Relaxed structures: Pd

One point defect at a time was put into pure Pd: Pd vacancy; H interstitial; N interstitial. The perfect cell has 27 atoms. Its lattice was held, and the atoms relaxed.

A neutral N interstitial in Pd (Fm-3m), 27-atom cell, relaxed in PBEsol (Quantum ESPRESSO):
{"group": "Fm-3m", "cell": {"a": 11.643}, "sites": [["N", "4b", 0, 0, 0.5], ["Pd", "4a", 0, 0, 0], ["Pd", "24e", 0, 0, 0.3283], ["Pd", "32f", 0.1678, 0.1678, 0.3322], ["Pd", "48h", 0, 0.1666, 0.1666]]}
